EuSe2 (Immm)

This crystal was built from LaSe2 (P4/nmm) by replacing La by Eu, then relaxing it anew from a structure of space group Immm.

The geometry is from PBEsol (VASP, 500 eV cutoff) under symmetry constraints. Values from the machine-learned potential MACE-MPA-0 and r2SCAN (VASP) follow a separate relaxation.

Computing times, on virtual CPUs of a shared Intel Xeon server
Method | k-points | One run
PBEsol (VASP) | 9×9×9 | 3.5 min on 16 CPUs
OFR2 (VASP) | 9×9×9 | 10 min on 8 CPUs
r2SCAN (VASP) | 9×9×9 | 6.6 min on 16 CPUs
MACE-MPA-0 | n/a | under 1 s on 1 CPU
One run is the wall time to compute the 6-atom cell from scratch, at fixed geometry with those k-points, plus any analysis of its bands, orbitals and charges, which differs between methods.

PBEsol: Without U the 4f levels lie too near the Fermi level. r2SCAN: Without U the 4f levels lie too near the Fermi level. The density of states is a broadened average over interpolated bands, and can be 20% or more from the value at the Fermi level itself. The spins were started parallel, and another order may lie lower.

The crystal is orthorhombic (Immm). Its primitive cell in extended XYZ format, in Å:
6
Lattice="-4.1373 0 0 0 5.7114 0 2.0687 -2.8557 -6.5242" pbc="T T T"
Se 0 1.667 0
Se 0 4.044 0
Se 0 2.856 -3.998
Se -2.069 0 -2.526
Eu -2.069 2.856 -1.995
Eu 0 0 -4.529

At 0 K, MACE-MPA-0 finds it unstable, with imaginary vibration at the zone centre (down to 28i cm⁻¹). In PBEsol another structure, of space group P4/nmm, lies 128 meV/atom lower.

Property | Method and value
Formation energy (eV/atom) | PBEsol gives −1.368, MACE-MPA-0 gives −1.311, r2SCAN gives −1.536
Spin moment per atom (μB) | PBEsol gives 2.00, r2SCAN gives 2.00
Volume per atom (Å³) | PBEsol gives 25.69, MACE-MPA-0 gives 28.11, r2SCAN gives 27.51
Density of states at E_F (states/eV per atom) | PBEsol gives 1.02, r2SCAN gives 0.85

It has no band gap in PBEsol, and the states at the Fermi level are mainly Eu f. The hybrid HSE06 in the program VASP has no result, as it failed a test of convergence.

A sample of this composition has been made, with a cell that fits I4/mcm (Dong et al., 2024).